Relaxed structures: In2Al2P3As

One point defect at a time was put into In2Al2P3As: Al-on-In antisite; As-on-In antisite; In interstitial. The perfect cell has 32 atoms. Its lattice was held, and the atoms relaxed.

A neutral Al-on-In antisite in In2Al2P3As (Fmm2), 32-atom cell, relaxed in r2SCAN:
32
Lattice="0 -8.1194 0 -8.0852 -4.0597 5.7425 -8.0852 -4.0597 -5.7425" pbc="T T T"
P -10.082 -10.145 -4.169
P -6.063 -10.148 -4.178
P -10.082 -6.094 -4.169
P -6.063 -6.09 -4.178
Al -8.065 -10.085 -2.858
Al -8.065 -6.154 -2.858
Al -4.059 -6.061 -2.858
Al -4.059 -2.058 -2.858
P -12.131 -12.179 -1.573
As -8.088 -12.179 -1.558
As -12.134 -8.119 -1.604
P -4.042 -4.06 -1.557
P -7.982 -8.119 -1.462
As -4.144 -8.119 -1.462
In -14.11 -12.179 0.023
In -10.155 -12.179 0.026
In -14.188 -8.119 0.018
In -10.071 -8.119 0.023
Al -6.107 -8.119 0.031
In -1.975 -8.119 0.02
In -6.026 -4.06 0.028
In -2.056 -4.06 0.029
P -6.067 -10.052 1.47
P -6.067 -6.187 1.47
P -10.129 -10.154 1.572
P -10.129 -6.085 1.572
Al -8.075 -10.179 2.816
Al -4.053 -10.085 2.815
Al -4.053 -6.154 2.815
Al -8.075 -6.06 2.816
P -8.076 -4.06 4.14
As -8.085 -8.119 4.171

A neutral Al-on-In antisite in In2Al2P3As (Fmm2), 32-atom cell, relaxed in PBEsol:
32
Lattice="0 -8.0981 0 -8.0715 -4.0491 5.7155 -8.0715 -4.0491 -5.7155" pbc="T T T"
P -10.066 -10.119 -4.153
P -6.052 -10.122 -4.162
P -10.066 -6.077 -4.153
P -6.052 -6.074 -4.162
Al -8.052 -10.055 -2.847
Al -8.052 -6.141 -2.847
Al -4.051 -6.044 -2.847
Al -4.051 -2.054 -2.847
P -12.11 -12.147 -1.56
As -8.075 -12.147 -1.551
As -12.112 -8.098 -1.593
P -7.971 -8.098 -1.453
As -4.135 -8.098 -1.454
P -4.035 -4.049 -1.546
In -14.085 -12.147 0.023
In -10.138 -12.147 0.027
In -14.164 -8.098 0.018
In -10.052 -8.098 0.023
Al -6.099 -8.098 0.034
In -1.971 -8.098 0.02
In -6.014 -4.049 0.028
In -2.055 -4.049 0.03
P -6.057 -10.029 1.464
P -6.057 -6.167 1.464
P -10.111 -10.127 1.561
P -10.111 -6.069 1.561
Al -8.061 -10.156 2.803
Al -4.047 -10.056 2.8
Al -4.047 -6.14 2.8
Al -8.061 -6.04 2.803
P -8.063 -4.049 4.127
As -8.072 -8.098 4.154

A neutral As-on-In antisite in In2Al2P3As (Fmm2), 32-atom cell, relaxed in r2SCAN:
32
Lattice="0 -8.1194 0 -8.0852 -4.0597 5.7425 -8.0852 -4.0597 -5.7425" pbc="T T T"
P -6.065 -10.155 -4.194
P -10.107 -10.15 -4.182
P -10.107 -6.089 -4.182
P -6.065 -6.084 -4.194
Al -8.08 -10.108 -2.904
Al -8.08 -6.131 -2.904
P -12.121 -12.179 -1.563
As -12.103 -8.119 -1.558
P -8.066 -8.119 -1.597
As -4.095 -8.119 -1.56
As -8.085 -4.06 -1.567
P -4.04 -4.06 -1.562
In -14.105 -12.179 0.021
In -10.144 -12.179 0.029
In -14.189 -8.119 0.003
In -10.034 -8.119 0.033
As -6.129 -8.119 0.035
In -2.011 -8.119 0.028
In -6.022 -4.06 0.023
In -2.056 -4.06 0.028
P -10.107 -10.154 1.573
P -6.051 -10.16 1.578
P -10.107 -6.085 1.573
P -6.051 -6.078 1.578
Al -12.144 -10.091 2.846
Al -12.144 -6.147 2.846
Al -8.082 -10.196 2.852
Al -4.033 -10.103 2.856
Al -4.033 -6.136 2.856
Al -8.082 -6.043 2.852
P -8.105 -12.179 4.178
As -8.083 -8.119 4.177

A neutral As-on-In antisite in In2Al2P3As (Fmm2), 32-atom cell, relaxed in PBEsol:
32
Lattice="0 -8.0981 0 -8.0715 -4.0491 5.7155 -8.0715 -4.0491 -5.7155" pbc="T T T"
P -10.089 -10.123 -4.164
P -6.055 -10.128 -4.178
P -10.089 -6.073 -4.164
P -6.055 -6.068 -4.178
Al -8.065 -10.078 -2.889
Al -8.065 -6.119 -2.889
P -12.102 -12.147 -1.551
As -12.083 -8.098 -1.551
P -8.042 -8.098 -1.574
As -8.073 -4.049 -1.557
As -4.091 -8.098 -1.55
P -4.032 -4.049 -1.548
In -14.081 -12.147 0.022
In -10.13 -12.147 0.03
In -14.165 -8.098 0.003
In -10.014 -8.098 0.034
As -6.117 -8.098 0.039
In -2.008 -8.098 0.027
In -6.012 -4.049 0.023
In -2.053 -4.049 0.029
P -10.091 -10.127 1.562
P -6.043 -10.127 1.562
P -10.091 -6.069 1.562
P -6.043 -6.069 1.562
Al -8.069 -10.172 2.837
Al -12.123 -10.064 2.832
Al -4.028 -10.074 2.84
Al -12.123 -6.133 2.832
Al -4.028 -6.123 2.84
Al -8.069 -6.024 2.837
P -8.092 -12.147 4.163
As -8.069 -8.098 4.159

A neutral In interstitial in In2Al2P3As (Fmm2), 32-atom cell, relaxed in r2SCAN:
33
Lattice="0 -8.1194 0 -8.0852 -4.0597 5.7425 -8.0852 -4.0597 -5.7425" pbc="T T T"
P -10.11 -6.088 -4.301
P -10.107 -10.148 -4.199
P -6.081 -10.176 -4.091
P -6.245 -6.074 -4.041
Al -8.137 -10.098 -2.867
Al -8.265 -6.115 -2.841
Al -4.043 -2.09 -2.849
P -12.128 -12.298 -1.669
As -8.133 -12.17 -1.551
P -8.115 -8.106 -1.576
As -4.043 -8.116 -1.579
As -12.128 -7.96 -1.648
P -4.043 -4.084 -1.569
In -12.128 -10.186 -0.003
In -6.116 -8.088 -0.018
In -1.969 -8.088 -0.018
In -6.039 -4.09 -0.018
In -2.046 -4.09 -0.018
In -14.17 -12.258 0.112
In -10.086 -12.258 0.112
In -14.265 -8.074 0.073
In -9.99 -8.074 0.073
P -6.061 -10.147 1.442
P -6.063 -6.088 1.543
P -9.925 -10.134 1.701
P -10.09 -6.117 1.651
Al -4.043 -10.053 2.609
Al -4.043 -6.156 2.801
Al -7.905 -10.174 2.901
Al -12.128 -10.114 2.854
Al -8.033 -6.039 2.876
As -8.038 -8.111 4.191
P -8.055 -4.046 4.166

A neutral In interstitial in In2Al2P3As (Fmm2), 32-atom cell, relaxed in PBEsol:
33
Lattice="0 -8.0981 0 -8.0715 -4.0491 5.7155 -8.0715 -4.0491 -5.7155" pbc="T T T"
P -10.092 -10.123 -4.18
P -6.07 -10.151 -4.073
P -6.224 -6.066 -4.027
Al -8.123 -10.07 -2.856
Al -8.253 -6.106 -2.829
Al -4.036 -2.089 -2.837
P -12.107 -12.262 -1.635
P -8.097 -8.087 -1.565
As -4.036 -8.1 -1.565
As -12.107 -7.926 -1.645
P -4.036 -4.075 -1.554
As -8.113 -12.141 -1.545
In -12.107 -10.137 0.001
In -6.107 -8.064 -0.018
In -1.964 -8.064 -0.018
In -6.027 -4.084 -0.016
In -2.045 -4.084 -0.016
In -14.146 -12.228 0.109
In -10.068 -12.228 0.109
In -14.243 -8.052 0.071
In -9.971 -8.052 0.071
P -6.055 -10.121 1.425
P -2.016 -2.022 1.425
P -6.051 -6.074 1.536
P -10.073 -6.102 1.643
P -9.919 -10.115 1.689
Al -4.036 -10.01 2.583
Al -12.107 -10.089 2.849
Al -4.036 -6.135 2.795
Al -7.89 -10.155 2.886
Al -8.02 -6.021 2.859
As -8.03 -8.092 4.17
P -8.046 -4.038 4.15
